Relaxed structures: Ti2Pd

In Ti2Pd, one Ti atom in 18 was replaced by Sc, Mo or W. All runs used one cell of 27 atoms, in which the atoms and the lattice relaxed.

Ti2Pd (I4/mmm), relaxed in r2SCAN+SOC:
{"group": "I4/mmm", "cell": {"a": 3.101, "c": 9.935}, "sites": [["Pd", "2a", 0, 0, 0], ["Ti", "4e", 0, 0, 0.3358]]}

Ti2Pd (I4/mmm), relaxed in HSE12:
{"group": "I4/mmm", "cell": {"a": 3.061, "c": 10.123}, "sites": [["Pd", "2a", 0, 0, 0], ["Ti", "4e", 0, 0, 0.335]]}

Sc substituting for Ti in Ti2Pd (I4/mmm), 1 in 18, relaxed in r2SCAN:
{"group": "I4mm", "cell": {"a": 9.335, "c": 9.978}, "sites": [["Pd", "2a", 0, 0, 0.6682], ["Pd", "8c", 0.1717, 0.1717, 0.1637], ["Pd", "8d", 0, 0.3327, 0.6677], ["Sc", "2a", 0, 0, 0.3202], ["Ti", "2a", 0, 0, 0.0024], ["Ti", "8c", 0.1664, 0.1664, 0.8323], ["Ti", "8c", 0.1672, 0.1672, 0.5033], ["Ti", "8d", 0, 0.3332, 0.0037], ["Ti", "8d", 0, 0.3354, 0.3316]]}

Sc substituting for Ti in Ti2Pd (I4/mmm), 1 in 18, relaxed in PBEsol:
{"group": "I4mm", "cell": {"a": 9.291, "c": 9.827}, "sites": [["Pd", "2a", 0, 0, 0.6678], ["Pd", "8c", 0.1716, 0.1716, 0.164], ["Pd", "8d", 0, 0.3326, 0.6676], ["Sc", "2a", 0, 0, 0.3213], ["Ti", "2a", 0, 0, 0.0028], ["Ti", "8c", 0.1663, 0.1663, 0.8325], ["Ti", "8c", 0.1673, 0.1673, 0.5031], ["Ti", "8d", 0, 0.3333, 0.0034], ["Ti", "8d", 0, 0.3352, 0.3316]]}

Sc substituting for Ti in Ti2Pd (I4/mmm), 1 in 18, relaxed in r2SCAN+SOC:
{"group": "I4mm", "cell": {"a": 9.339, "c": 9.97}, "sites": [["Pd", "2a", 0, 0, 0.6681], ["Pd", "8c", 0.1717, 0.1717, 0.1638], ["Pd", "8d", 0, 0.3327, 0.6677], ["Sc", "2a", 0, 0, 0.3202], ["Ti", "2a", 0, 0, 0.0025], ["Ti", "8c", 0.1664, 0.1664, 0.8323], ["Ti", "8c", 0.1672, 0.1672, 0.5032], ["Ti", "8d", 0, 0.3332, 0.0037], ["Ti", "8d", 0, 0.3354, 0.3316]]}

Sc substituting for Ti in Ti2Pd (I4/mmm), 1 in 18, relaxed in HSE06:
{"group": "I4mm", "cell": {"a": 9.249, "c": 10.132}, "sites": [["Pd", "2a", 0, 0, 0.6699], ["Pd", "8c", 0.1721, 0.1721, 0.163], ["Pd", "8d", 0, 0.3327, 0.668], ["Sc", "2a", 0, 0, 0.3186], ["Ti", "2a", 0, 0, 0.0015], ["Ti", "8c", 0.1665, 0.1665, 0.8334], ["Ti", "8c", 0.1667, 0.1667, 0.5025], ["Ti", "8d", 0, 0.3331, 0.0031], ["Ti", "8d", 0, 0.3356, 0.3326]]}

Sc substituting for Ti in Ti2Pd (I4/mmm), 1 in 18, relaxed in HSE12:
{"group": "I4mm", "cell": {"a": 9.21, "c": 10.186}, "sites": [["Pd", "2a", 0, 0, 0.6707], ["Pd", "8c", 0.1721, 0.1721, 0.1627], ["Pd", "8d", 0, 0.3329, 0.6681], ["Sc", "2a", 0, 0, 0.318], ["Ti", "2a", 0, 0, 0.0011], ["Ti", "8c", 0.1665, 0.1665, 0.5023], ["Ti", "8c", 0.1666, 0.1666, 0.8336], ["Ti", "8d", 0, 0.3331, 0.003], ["Ti", "8d", 0, 0.3357, 0.3329]]}

Mo substituting for Ti in Ti2Pd (I4/mmm), 1 in 18, relaxed in r2SCAN:
{"group": "I4mm", "cell": {"a": 9.28, "c": 9.983}, "sites": [["Mo", "2a", 0, 0, 0.3502], ["Pd", "2a", 0, 0, 0.6658], ["Pd", "8c", 0.1636, 0.1636, 0.1664], ["Pd", "8d", 0, 0.3351, 0.6662], ["Ti", "2a", 0, 0, 0.9993], ["Ti", "8c", 0.167, 0.167, 0.8281], ["Ti", "8c", 0.1682, 0.1682, 0.5045], ["Ti", "8d", 0, 0.3326, 0.0009], ["Ti", "8d", 0, 0.3332, 0.33]]}

Mo substituting for Ti in Ti2Pd (I4/mmm), 1 in 18, relaxed in PBEsol:
{"group": "I4mm", "cell": {"a": 9.257, "c": 9.797}, "sites": [["Mo", "2a", 0, 0, 0.3482], ["Pd", "2a", 0, 0, 0.6658], ["Pd", "8c", 0.1646, 0.1646, 0.1668], ["Pd", "8d", 0, 0.3344, 0.6662], ["Ti", "2a", 0, 0, 0.0011], ["Ti", "8c", 0.1666, 0.1666, 0.829], ["Ti", "8c", 0.1679, 0.1679, 0.5032], ["Ti", "8d", 0, 0.3328, 0.0013], ["Ti", "8d", 0, 0.3337, 0.3298]]}

Mo substituting for Ti in Ti2Pd (I4/mmm), 1 in 18, relaxed in r2SCAN+SOC:
{"group": "I4mm", "cell": {"a": 9.286, "c": 9.97}, "sites": [["Mo", "2a", 0, 0, 0.3499], ["Pd", "2a", 0, 0, 0.6659], ["Pd", "8c", 0.1637, 0.1637, 0.1665], ["Pd", "8d", 0, 0.3351, 0.6662], ["Ti", "2a", 0, 0, 0.9995], ["Ti", "8c", 0.167, 0.167, 0.8282], ["Ti", "8c", 0.1682, 0.1682, 0.5044], ["Ti", "8d", 0, 0.3326, 0.001], ["Ti", "8d", 0, 0.3332, 0.3299]]}

Mo substituting for Ti in Ti2Pd (I4/mmm), 1 in 18, relaxed in HSE06:
{"group": "I4mm", "cell": {"a": 9.078, "c": 10.404}, "sites": [["Mo", "2a", 0, 0, 0.358], ["Pd", "2a", 0, 0, 0.6658], ["Pd", "8c", 0.1601, 0.1601, 0.1632], ["Pd", "8d", 0, 0.3372, 0.6676], ["Ti", "2a", 0, 0, 0.9891], ["Ti", "8c", 0.1695, 0.1695, 0.8259], ["Ti", "8c", 0.1705, 0.1705, 0.5098], ["Ti", "8d", 0, 0.329, 0.3328], ["Ti", "8d", 0, 0.3322, 0.9975]]}

Mo substituting for Ti in Ti2Pd (I4/mmm), 1 in 18, relaxed in HSE12 (doubtful: it relaxed to a cell whose proportions differ from the given one's by over 8%):
{"group": "I4mm", "cell": {"a": 9.024, "c": 10.496}, "sites": [["Mo", "2a", 0, 0, 0.3588], ["Pd", "2a", 0, 0, 0.6647], ["Pd", "8c", 0.1605, 0.1605, 0.1639], ["Pd", "8d", 0, 0.337, 0.6673], ["Ti", "2a", 0, 0, 0.9888], ["Ti", "8c", 0.1694, 0.1694, 0.8255], ["Ti", "8c", 0.1711, 0.1711, 0.5098], ["Ti", "8d", 0, 0.329, 0.3332], ["Ti", "8d", 0, 0.3318, 0.9972]]}

W substituting for Ti in Ti2Pd (I4/mmm), 1 in 18, relaxed in r2SCAN:
{"group": "I4mm", "cell": {"a": 9.269, "c": 10.008}, "sites": [["Pd", "2a", 0, 0, 0.6658], ["Pd", "8c", 0.163, 0.163, 0.1665], ["Pd", "8d", 0, 0.3356, 0.6665], ["Ti", "2a", 0, 0, 0.9984], ["Ti", "8c", 0.1672, 0.1672, 0.8281], ["Ti", "8c", 0.168, 0.168, 0.505], ["Ti", "8d", 0, 0.3322, 0.3305], ["Ti", "8d", 0, 0.3328, 0.0007], ["W", "2a", 0, 0, 0.347]]}

W substituting for Ti in Ti2Pd (I4/mmm), 1 in 18, relaxed in PBEsol:
{"group": "I4mm", "cell": {"a": 9.246, "c": 9.825}, "sites": [["Pd", "2a", 0, 0, 0.666], ["Pd", "8c", 0.1641, 0.1641, 0.1667], ["Pd", "8d", 0, 0.335, 0.6665], ["Ti", "2a", 0, 0, 0], ["Ti", "8c", 0.1669, 0.1669, 0.829], ["Ti", "8c", 0.1676, 0.1676, 0.5038], ["Ti", "8d", 0, 0.3327, 0.3303], ["Ti", "8d", 0, 0.333, 0.001], ["W", "2a", 0, 0, 0.3446]]}

W substituting for Ti in Ti2Pd (I4/mmm), 1 in 18, relaxed in r2SCAN+SOC:
{"group": "I4mm", "cell": {"a": 9.276, "c": 9.991}, "sites": [["Pd", "2a", 0, 0, 0.6659], ["Pd", "8c", 0.1631, 0.1631, 0.1666], ["Pd", "8d", 0, 0.3355, 0.6665], ["Ti", "2a", 0, 0, 0.9987], ["Ti", "8c", 0.1672, 0.1672, 0.8282], ["Ti", "8c", 0.1679, 0.1679, 0.5048], ["Ti", "8d", 0, 0.3323, 0.3304], ["Ti", "8d", 0, 0.3329, 0.0008], ["W", "2a", 0, 0, 0.3464]]}

W substituting for Ti in Ti2Pd (I4/mmm), 1 in 18, relaxed in HSE06:
{"group": "I4mm", "cell": {"a": 9.067, "c": 10.427}, "sites": [["Pd", "2a", 0, 0, 0.6649], ["Pd", "8c", 0.1601, 0.1601, 0.1651], ["Pd", "8d", 0, 0.3368, 0.6671], ["Ti", "2a", 0, 0, 0.9892], ["Ti", "8c", 0.1692, 0.1692, 0.8255], ["Ti", "8c", 0.1704, 0.1704, 0.5091], ["Ti", "8d", 0, 0.3294, 0.3332], ["Ti", "8d", 0, 0.3318, 0.9976], ["W", "2a", 0, 0, 0.355]]}

W substituting for Ti in Ti2Pd (I4/mmm), 1 in 18, relaxed in HSE12:
{"group": "I4mm", "cell": {"a": 9.019, "c": 10.51}, "sites": [["Pd", "2a", 0, 0, 0.6643], ["Pd", "8c", 0.1601, 0.1601, 0.1645], ["Pd", "8d", 0, 0.337, 0.6675], ["Ti", "2a", 0, 0, 0.9886], ["Ti", "8c", 0.1694, 0.1694, 0.8256], ["Ti", "8c", 0.1708, 0.1708, 0.5097], ["Ti", "8d", 0, 0.3287, 0.3335], ["Ti", "8d", 0, 0.3319, 0.9971], ["W", "2a", 0, 0, 0.3558]]}
